Crystal record: In7P2As2Sb3 (R3m)

The starting structure is that of InAs (F-43m), with 3/7 of the As replaced by Sb and 2/7 of the As replaced by P in one ordered arrangement.

Method
Our DFT code relaxed the cell in r2SCAN, with our DFT code's soft PAW datasets, plane waves to 500 eV, Gaussian smearing of 0.02 eV. A copy was also relaxed with PBEsol (our DFT code) and the machine-learned potential PET-OMAD-S.

Computing times, on virtual CPUs of a shared AMD EPYC server
Method | k-points | One run
r2SCAN (our DFT code) | 7×7×7 | 3.4 min on 2 CPUs
r2SCAN (VASP) | 7×7×7 | not given
PBEsol (our DFT code) | 7×7×7 | 4.5 min on 1 CPU
r2SCAN-L (VASP) | 7×7×7 | not given
r2SCAN+SOC (our DFT code) | 7×7×7 | 2 min on 8 CPUs
HSE06 (our DFT code) | 3×3×3 | 1.9 min on 2 CPUs
HISS (our DFT code) | 3×3×3 | 93 s on 2 CPUs
PET-OMAD-S | n/a | under 1 s on 1 CPU
One run is the wall time to compute the 14-atom cell from scratch, at fixed geometry with those k-points, plus any analysis of its bands, orbitals and charges, which differs between methods. Semilocal runs correct the energies, forces and stresses of HSE06 (our DFT code) and HISS (our DFT code) for a coarse k-mesh, and a single run's time leaves them out.

The formation energy's elemental references include orthorhombic P. The hardness isn't simulated, but is estimated as 0.151 times the shear modulus, by Teter's empirical rule. In tests on known covalent crystals, that was typically within 20% of the measured hardness, and at times 50% off. It leaves out the hardening of real samples by alloying, dopants and other defects.

Structure
The crystal is trigonal (R3m). Its primitive cell in extended XYZ format, in Å:
14
Lattice="-2.2068 3.8223 0 2.2068 3.8223 0 -2.2068 -1.2741 -25.2948" pbc="T T T"
P 0 2.548 -14.353
P -2.207 3.822 -21.564
As 0 5.096 -7.464
As -2.207 3.822 -10.947
In 0 2.548 -0.929
In 0 5.096 -4.827
In -2.207 3.822 -8.299
In 0 2.548 -11.784
In -2.207 1.274 -15.097
In -2.207 3.822 -19.004
In 0 2.548 -22.304
Sb 0 2.548 -25.143
Sb 0 2.548 -3.743
Sb -2.207 1.274 -17.929

Stability
At 0 K, PBEsol finds no imaginary vibration at the zone centre.

Properties
Property | r2SCAN | PBEsol | PET-OMAD-S
Formation energy (eV/atom) | −0.277 | −0.105 | −0.108
Bulk modulus (GPa) | n/a | 51 | 48
Vickers hardness estimate (GPa) | n/a | 3.5 | 3.4
Shear modulus (GPa) | n/a | 23 | 22